Relaxed structures: CuZn3InS5

In CuZn3InS5, one In atom in 4 (site 1 of 2) was replaced by Si or Ga. All runs used one cell of 40 atoms, in which the atoms and the lattice relaxed.

CuZn3InS5 (P1), relaxed in HSE06:
40
Lattice="6.3494 -6.7044 0.0013 -6.3494 -6.7066 0.0013 0.0024 3.35 -9.6792" pbc="T T T"
Zn -3.168 -5.586 -9.654
Zn 3.181 -5.585 -9.654
Cu -6.338 -3.359 -9.669
Cu 0.011 -3.358 -9.669
S -4.009 -3.399 -9.589
S 2.341 -3.398 -9.589
S -0.822 -9.045 -7.736
In 0 -6.722 -7.736
S 2.475 -6.717 -7.738
Zn -3.179 -2.271 -7.674
S -0.822 -2.339 -7.738
Zn 3.17 -2.27 -7.674
In 0 -0.017 -7.737
S 2.475 -0.011 -7.74
Zn 0.037 -10.05 -5.782
Cu -3.17 -5.551 -5.821
Cu 3.18 -5.55 -5.821
S -3.986 -3.372 -5.8
S 2.363 -3.371 -5.8
Zn 0.037 -3.344 -5.783
S -0.836 -5.538 -5.739
S 5.513 -5.537 -5.739
S -3.998 -6.733 -3.96
S 2.352 -6.732 -3.96
Zn -3.184 -2.232 -3.962
Zn 3.166 -2.231 -3.962
S -0.822 -8.921 -3.881
Zn -0.005 -6.71 -3.884
S -0.822 -2.215 -3.882
Zn -0.005 -0.004 -3.886
Zn -0.05 -10.037 -1.974
S 2.343 -9.98 -1.952
Zn -0.05 -3.331 -1.975
S 2.343 -3.274 -1.954
In -3.169 -5.627 -1.93
S -0.697 -5.589 -1.927
In 3.18 -5.625 -1.93
S 5.653 -5.588 -1.927
S -0.823 -8.901 -0.077
S -0.823 -2.195 -0.078

CuZn3InS5 (P1), relaxed in r2SCAN+D3(BJ)-ATM:
40
Lattice="6.2978 -6.6292 0.0018 -6.2991 -6.6327 0.0017 0.0026 3.3134 -9.5745" pbc="T T T"
Cu -6.281 -3.325 -9.564
Cu 0.017 -3.323 -9.564
Zn -3.141 -5.52 -9.548
Zn 3.157 -5.518 -9.548
S -3.999 -3.365 -9.467
S 2.299 -3.363 -9.467
S -0.821 -8.971 -7.663
In 0.002 -6.648 -7.651
S -0.82 -2.34 -7.665
In 0.003 -0.017 -7.652
S 2.477 -6.639 -7.642
Zn -3.151 -2.252 -7.584
Zn 3.148 -2.25 -7.584
S 2.478 -0.008 -7.643
Cu -3.138 -5.494 -5.76
Cu 3.161 -5.492 -5.76
Zn 0.035 -9.94 -5.718
S -0.853 -5.469 -5.659
S 5.445 -5.467 -5.659
S -3.958 -3.354 -5.735
S 2.341 -3.352 -5.735
Zn 0.036 -3.309 -5.719
S -3.971 -6.657 -3.948
S 2.328 -6.655 -3.948
Zn -3.159 -2.207 -3.923
Zn 3.139 -2.205 -3.923
S -0.823 -8.818 -3.844
Zn -0.003 -6.634 -3.838
S -0.823 -2.187 -3.845
Zn -0.002 -0.003 -3.839
Zn -0.047 -9.919 -1.958
Zn -0.046 -3.288 -1.96
S 2.316 -9.845 -1.932
In -3.141 -5.564 -1.911
In 3.158 -5.563 -1.911
S -0.668 -5.53 -1.89
S 5.63 -5.528 -1.89
S 2.317 -3.214 -1.934
S -0.82 -8.78 -0.091
S -0.82 -2.149 -0.093

CuZn3InS5 (P1), relaxed in HISS:
40
Lattice="6.3169 -6.6661 0.0012 -6.3164 -6.6678 0.0013 0.0023 3.3306 -9.6233" pbc="T T T"
Zn -3.152 -5.555 -9.602
Zn 3.165 -5.554 -9.602
Cu -6.304 -3.339 -9.613
Cu 0.013 -3.338 -9.613
S -3.977 -3.379 -9.536
S 2.34 -3.378 -9.536
S -0.82 -8.987 -7.682
In 0 -6.683 -7.692
S 2.456 -6.683 -7.704
S -0.82 -2.32 -7.684
In 0 -0.017 -7.693
S 2.456 -0.016 -7.706
Zn -3.162 -2.259 -7.63
Zn 3.155 -2.258 -7.63
Cu -3.152 -5.519 -5.787
Cu 3.164 -5.518 -5.788
S -3.97 -3.343 -5.765
S 2.347 -3.343 -5.765
Zn 0.036 -9.992 -5.746
S -0.821 -5.508 -5.708
S 5.495 -5.507 -5.709
Zn 0.035 -3.325 -5.747
S -0.818 -8.869 -3.857
S -3.98 -6.698 -3.925
Zn -0.004 -6.673 -3.862
S 2.337 -6.697 -3.925
Zn -3.166 -2.219 -3.937
S -0.819 -2.202 -3.858
Zn 3.151 -2.218 -3.937
Zn -0.005 -0.006 -3.863
Zn -0.046 -9.977 -1.965
Zn -0.046 -3.31 -1.966
S 2.332 -9.925 -1.942
In -3.152 -5.591 -1.918
S -0.699 -5.552 -1.925
In 3.165 -5.59 -1.919
S 5.618 -5.551 -1.925
S 2.331 -3.258 -1.943
S -0.821 -8.86 -0.076
S -0.821 -2.193 -0.077

Si substituting for In (site 1 of 2) in CuZn3InS5 (P1), 1 in 4, spin-polarized, relaxed in HSE06:
40
Lattice="6.3566 -6.7766 0.0188 -6.2643 -6.691 0.0367 -0.0071 3.4022 -9.613" pbc="T T T"
Zn 3.209 -5.667 -9.548
S -3.976 -3.349 -9.498
S -0.767 -2.328 -7.691
Zn 3.173 -2.266 -7.679
In 0.023 0.005 -7.674
S 2.492 -0.002 -7.715
S -0.743 -9.048 -7.646
In 0.055 -6.725 -7.64
S 2.529 -6.736 -7.586
Zn -3.126 -2.22 -7.604
Cu -3.089 -5.491 -5.761
S 2.391 -3.378 -5.801
Zn 0.115 -10.06 -5.697
Cu 3.208 -5.553 -5.651
S 5.535 -5.571 -5.672
S -3.919 -3.308 -5.721
Zn 0.071 -3.341 -5.738
S -0.749 -5.548 -5.631
Zn 3.157 -2.203 -3.963
S -3.943 -6.694 -3.94
S -0.806 -2.216 -3.851
Zn -0.027 -0.013 -3.861
S -0.731 -8.91 -3.811
Zn 0.095 -6.698 -3.759
Zn -3.148 -2.206 -3.848
S 2.502 -6.693 -3.658
Zn 0.027 -3.302 -1.958
S 2.359 -3.243 -2.009
Zn -0.076 -10.118 -1.916
S 2.332 -10.092 -1.889
S 5.454 -5.71 -1.906
In -3.114 -5.639 -1.898
S -0.651 -5.561 -1.864
Si 3.202 -5.672 -1.813
S -0.808 -2.217 -0.061
Zn -3.114 -8.945 0.002
S -0.751 -8.925 -0.031
S 2.46 -6.839 -0.047
Cu 6.327 -6.786 -0.003
Cu 0.121 -6.738 -0.009

Si substituting for In (site 1 of 2) in CuZn3InS5 (P1), 1 in 4, spin-polarized, relaxed in PBEsol:
40
Lattice="6.2612 -6.6135 -0.0002 -6.2426 -6.5979 0.0025 -0.0002 3.3 -9.5042" pbc="T T T"
Zn -3.104 -5.501 -9.495
Zn 3.147 -5.51 -9.495
S -4.014 -3.364 -9.399
S -0.788 -8.949 -7.624
In 0.02 -6.619 -7.59
S 2.501 -6.593 -7.55
S -0.79 -2.355 -7.646
Zn 3.14 -2.226 -7.568
In 0.006 -0.02 -7.593
S 2.485 0.004 -7.574
Zn -3.12 -2.234 -7.548
Zn 0.066 -9.898 -5.679
Cu -3.108 -5.462 -5.69
S 2.337 -3.354 -5.733
S -3.897 -3.325 -5.678
Zn 0.039 -3.298 -5.692
Cu 3.141 -5.479 -5.647
S -0.836 -5.45 -5.589
S 5.407 -5.444 -5.605
S -3.96 -6.642 -3.932
Zn 3.12 -2.215 -3.91
S -0.791 -8.769 -3.824
Zn 0.036 -6.596 -3.78
S 2.396 -6.572 -3.776
Zn -3.126 -2.196 -3.845
S -0.802 -2.193 -3.815
Zn -0.038 -0.008 -3.795
Zn -0.099 -9.904 -1.938
S 2.261 -9.83 -1.907
In -3.124 -5.552 -1.898
S -0.656 -5.504 -1.862
Si 3.116 -5.539 -1.9
S 5.404 -5.534 -1.874
Zn -0.005 -3.287 -1.946
S 2.363 -3.316 -1.933
S -0.785 -8.707 -0.092
S -0.801 -2.134 -0.111
Cu 0.093 -6.598 -0.021
S 2.357 -6.598 -0.038
Cu 6.228 -6.604 -0.035

Si substituting for In (site 1 of 2) in CuZn3InS5 (P1), 1 in 4, spin-polarized, relaxed in r2SCAN:
40
Lattice="6.3285 -6.7247 0.0176 -6.2376 -6.6407 0.0372 -0.0054 3.3762 -9.545" pbc="T T T"
Zn 3.196 -5.621 -9.473
S -3.98 -3.328 -9.416
S 2.502 0.001 -7.65
S -0.743 -9.005 -7.604
In 0.057 -6.674 -7.588
S -0.764 -2.337 -7.649
Zn 3.161 -2.256 -7.619
In 0.025 0.005 -7.619
S 2.538 -6.682 -7.513
Zn -3.106 -2.21 -7.545
S 2.38 -3.373 -5.758
Zn 0.117 -9.986 -5.659
Cu -3.067 -5.453 -5.725
S -3.902 -3.302 -5.679
Zn 0.072 -3.319 -5.697
S -0.768 -5.5 -5.578
Cu 3.198 -5.523 -5.597
S 5.491 -5.521 -5.616
S -3.925 -6.645 -3.943
Zn 3.147 -2.189 -3.94
S -0.732 -8.84 -3.791
Zn -3.137 -2.185 -3.824
S -0.808 -2.197 -3.83
Zn -0.017 -0.012 -3.831
Zn 0.097 -6.645 -3.731
S 2.487 -6.634 -3.656
S 2.339 -3.199 -1.996
Zn -0.072 -10.038 -1.909
S 2.315 -9.995 -1.875
S 5.454 -5.669 -1.882
In -3.099 -5.598 -1.887
Zn 0.026 -3.27 -1.949
Si 3.193 -5.623 -1.798
S -0.63 -5.521 -1.838
S -0.81 -2.18 -0.075
Zn -3.101 -8.874 0.002
S -0.754 -8.836 -0.048
S 2.423 -6.787 -0.032
Cu 0.128 -6.691 -0.01
Cu 6.304 -6.733 -0.009

Si substituting for In (site 1 of 2) in CuZn3InS5 (P1), 1 in 4, spin-polarized, relaxed in r2SCAN+D3(BJ)-ATM:
40
Lattice="6.3051 -6.6998 0.0191 -6.2138 -6.6154 0.0391 -0.0052 3.3661 -9.5074" pbc="T T T"
Zn 3.184 -5.602 -9.432
S -3.967 -3.313 -9.376
S -0.741 -8.971 -7.571
In 0.057 -6.646 -7.556
S -0.76 -2.329 -7.618
Zn 3.148 -2.248 -7.59
In 0.026 0.007 -7.587
S 2.496 0.002 -7.621
S 2.531 -6.656 -7.476
Zn -3.093 -2.199 -7.513
Cu -3.054 -5.429 -5.704
S 2.371 -3.362 -5.736
S -3.887 -3.289 -5.655
Zn 0.072 -3.304 -5.671
Zn 0.117 -9.946 -5.634
S -0.765 -5.476 -5.551
Cu 3.184 -5.503 -5.566
S 5.469 -5.498 -5.589
S -3.911 -6.617 -3.931
Zn 3.138 -2.176 -3.93
S -0.728 -8.803 -3.774
Zn -3.128 -2.174 -3.805
S -0.808 -2.186 -3.814
Zn -0.018 -0.01 -3.813
Zn 0.101 -6.618 -3.714
S 2.478 -6.609 -3.64
S 2.332 -3.182 -1.992
Zn -0.074 -10.003 -1.9
S 2.303 -9.958 -1.864
In -3.085 -5.578 -1.879
S 5.431 -5.647 -1.872
Zn 0.028 -3.256 -1.942
Si 3.179 -5.601 -1.786
S -0.623 -5.498 -1.827
S -0.808 -2.17 -0.075
Zn -3.087 -8.838 0.004
S -0.75 -8.801 -0.047
S 2.415 -6.767 -0.029
Cu 0.132 -6.666 -0.007
Cu 6.28 -6.707 -0.01

Ga substituting for In (site 1 of 2) in CuZn3InS5 (P1), 1 in 4, relaxed in HSE06:
40
Lattice="6.3267 -6.6748 0.0006 -6.3256 -6.676 -0.0006 0.0012 3.3331 -9.64" pbc="T T T"
Zn -3.155 -5.591 -9.636
S -4.02 -3.407 -9.563
S -0.81 -9.008 -7.713
In 0.006 -6.69 -7.702
S 2.479 -6.665 -7.71
Zn -3.169 -2.261 -7.663
S -0.813 -2.34 -7.723
Zn 3.164 -2.246 -7.688
In 0 -0.018 -7.706
S 2.472 0.003 -7.696
Zn 0.045 -10.002 -5.758
Cu -3.163 -5.518 -5.763
Cu 3.164 -5.531 -5.76
S 2.355 -3.354 -5.816
S -3.959 -3.326 -5.759
Zn 0.034 -3.332 -5.766
S -0.825 -5.523 -5.698
S 5.494 -5.51 -5.713
Zn 3.155 -2.255 -3.954
S -0.813 -8.869 -3.869
S -4.015 -6.731 -3.929
Zn -3.169 -2.195 -3.907
S -0.811 -2.222 -3.855
Zn 0.032 -6.67 -3.843
S 2.398 -6.634 -3.82
Zn -0.047 -0.006 -3.848
Zn -0.098 -10.01 -1.963
S 2.389 -3.397 -1.954
Zn -0.012 -3.345 -1.966
S 2.297 -9.948 -1.941
In -3.167 -5.607 -1.925
S -0.707 -5.57 -1.913
Ga 3.169 -5.598 -1.927
S 5.477 -5.565 -1.921
S -0.812 -8.843 -0.073
S -0.811 -2.194 -0.094
Zn 3.168 -8.869 -0.005
Cu 0.062 -6.665 -0.008
Cu 6.304 -6.666 -0.025
S 2.389 -6.644 -0.037

Ga substituting for In (site 1 of 2) in CuZn3InS5 (P1), 1 in 4, relaxed in PBEsol:
40
Lattice="6.2552 -6.5829 0.0011 -6.2553 -6.5851 -0.0006 0.001 3.2879 -9.505" pbc="T T T"
Zn -3.119 -5.508 -9.5
Zn 3.134 -5.459 -9.501
S -4.012 -3.366 -9.41
S -0.805 -8.922 -7.625
S -3.778 -6.572 -7.565
In 0.006 -6.6 -7.593
S 2.482 -6.566 -7.571
S -0.806 -2.345 -7.637
Zn -3.132 -2.235 -7.554
Zn 3.13 -2.218 -7.574
In 0.004 -0.02 -7.597
Zn 0.047 -9.867 -5.679
Cu 3.132 -5.461 -5.676
Cu -3.123 -5.448 -5.682
S -3.91 -3.311 -5.679
Zn 0.033 -3.287 -5.686
S 2.33 -3.336 -5.734
S -0.853 -5.436 -5.595
S 5.398 -5.423 -5.611
S -3.973 -6.635 -3.92
Zn -3.136 -2.165 -3.855
Zn 3.117 -2.222 -3.9
S -0.81 -8.744 -3.823
Zn 0.034 -6.578 -3.787
S 2.369 -6.539 -3.809
S -0.808 -2.188 -3.809
Zn -0.042 -0.002 -3.789
Zn -0.097 -9.871 -1.94
S 2.259 -9.783 -1.912
In -3.127 -5.53 -1.902
S -0.667 -5.501 -1.863
Ga 3.133 -5.523 -1.901
S 5.442 -5.497 -1.87
Zn -0.008 -3.293 -1.944
S 2.356 -3.325 -1.928
S -0.804 -8.686 -0.091
S -0.803 -2.131 -0.111
Cu 0.068 -6.579 -0.009
S 2.331 -6.56 -0.014
Cu 6.235 -6.577 -0.028

Ga substituting for In (site 1 of 2) in CuZn3InS5 (P1), 1 in 4, relaxed in r2SCAN:
40
Lattice="6.2967 -6.6272 0.0009 -6.2963 -6.629 -0.0007 0.001 3.3096 -9.5702" pbc="T T T"
Zn -3.139 -5.547 -9.565
S -4.024 -3.387 -9.482
S -0.81 -8.969 -7.668
S -0.812 -2.348 -7.68
In 0.007 -6.644 -7.645
S 2.487 -6.615 -7.638
Zn -3.152 -2.252 -7.604
Zn 3.151 -2.236 -7.628
In 0.003 -0.019 -7.65
S 2.481 0.007 -7.628
S 2.341 -3.348 -5.774
Zn 0.045 -9.933 -5.716
Cu -3.141 -5.483 -5.721
Cu 3.155 -5.497 -5.716
S 5.448 -5.465 -5.656
S -3.941 -3.319 -5.716
Zn 0.033 -3.31 -5.724
S -0.843 -5.478 -5.64
S -4.002 -6.682 -3.928
Zn -3.156 -2.177 -3.882
Zn 3.139 -2.239 -3.93
S -0.815 -8.803 -3.846
Zn 0.035 -6.622 -3.811
S 2.385 -6.583 -3.814
S -0.813 -2.204 -3.832
Zn -0.045 -0.004 -3.815
Zn -0.097 -9.935 -1.954
Zn -0.008 -3.315 -1.958
S 2.277 -9.858 -1.926
In -3.149 -5.566 -1.914
Ga 3.154 -5.558 -1.914
S -0.684 -5.532 -1.885
S 5.463 -5.528 -1.892
S 2.374 -3.358 -1.941
S -0.811 -8.759 -0.086
S -0.81 -2.16 -0.107
Zn 3.154 -8.803 0
Cu 0.072 -6.621 -0.009
S 2.36 -6.599 -0.026
Cu 6.279 -6.621 -0.028

Ga substituting for In (site 1 of 2) in CuZn3InS5 (P1), 1 in 4, relaxed in r2SCAN+D3(BJ)-ATM:
40
Lattice="6.2748 -6.601 0.001 -6.2742 -6.6027 -0.0007 0.001 3.2966 -9.5323" pbc="T T T"
Zn -3.128 -5.525 -9.529
S -4.012 -3.374 -9.443
S -0.809 -8.936 -7.639
In 0.007 -6.617 -7.615
S 2.48 -6.589 -7.607
S -0.81 -2.341 -7.65
Zn -3.141 -2.243 -7.575
Zn 3.14 -2.227 -7.597
In 0.004 -0.019 -7.619
S 2.475 0.007 -7.597
S 2.332 -3.337 -5.752
Zn 0.045 -9.893 -5.693
Cu -3.131 -5.461 -5.698
Cu 3.144 -5.477 -5.693
S -3.928 -3.308 -5.693
Zn 0.032 -3.297 -5.701
S -0.843 -5.455 -5.615
S 5.426 -5.442 -5.632
S -3.989 -6.657 -3.915
Zn -3.145 -2.169 -3.866
Zn 3.128 -2.231 -3.914
S -0.813 -8.767 -3.832
Zn 0.036 -6.596 -3.796
S 2.376 -6.557 -3.802
S -0.811 -2.195 -3.817
Zn -0.045 -0.004 -3.799
Zn -0.005 -3.301 -1.951
Zn -0.096 -9.896 -1.947
S 2.268 -9.817 -1.918
In -3.136 -5.544 -1.907
S -0.679 -5.511 -1.876
Ga 3.144 -5.535 -1.906
S 5.446 -5.506 -1.884
S 2.365 -3.343 -1.934
S -0.808 -8.722 -0.087
S -0.807 -2.15 -0.108
Zn 3.143 -8.768 0
Cu 0.073 -6.596 -0.008
S 2.351 -6.573 -0.024
Cu 6.257 -6.594 -0.029

Ga substituting for In (site 1 of 2) in CuZn3InS5 (P1), 1 in 4, relaxed in HISS:
40
Lattice="6.2944 -6.6358 0.0005 -6.2931 -6.6367 -0.0004 0.0013 3.3136 -9.5852" pbc="T T T"
Zn -3.139 -5.559 -9.584
S -3.988 -3.386 -9.51
S -0.809 -8.949 -7.66
In 0.006 -6.65 -7.659
S 2.461 -6.63 -7.677
S -0.812 -2.32 -7.67
In 0.001 -0.017 -7.663
S 2.453 -0.002 -7.663
Zn -3.152 -2.249 -7.619
Zn 3.149 -2.235 -7.645
S 2.339 -3.326 -5.782
Zn 0.043 -9.943 -5.723
Cu -3.145 -5.486 -5.731
S -0.81 -5.492 -5.667
Cu 3.149 -5.499 -5.729
S 5.476 -5.48 -5.683
S -3.943 -3.297 -5.725
Zn 0.032 -3.312 -5.73
S -3.998 -6.695 -3.894
Zn -3.151 -2.181 -3.883
Zn 3.14 -2.242 -3.929
S -0.81 -8.817 -3.845
Zn 0.032 -6.633 -3.82
S 2.382 -6.599 -3.787
S -0.808 -2.209 -3.832
Zn -0.046 -0.007 -3.826
Zn -0.093 -9.95 -1.954
Zn -0.008 -3.324 -1.957
S 2.286 -9.892 -1.931
In -3.15 -5.571 -1.913
Ga 3.153 -5.563 -1.916
S -0.709 -5.533 -1.91
S 5.443 -5.528 -1.919
S 2.377 -3.38 -1.944
S -0.811 -8.802 -0.072
S -0.809 -2.192 -0.093
Zn 3.152 -8.816 -0.008
Cu 0.062 -6.627 -0.007
S 2.386 -6.604 -0.04
Cu 6.274 -6.626 -0.024
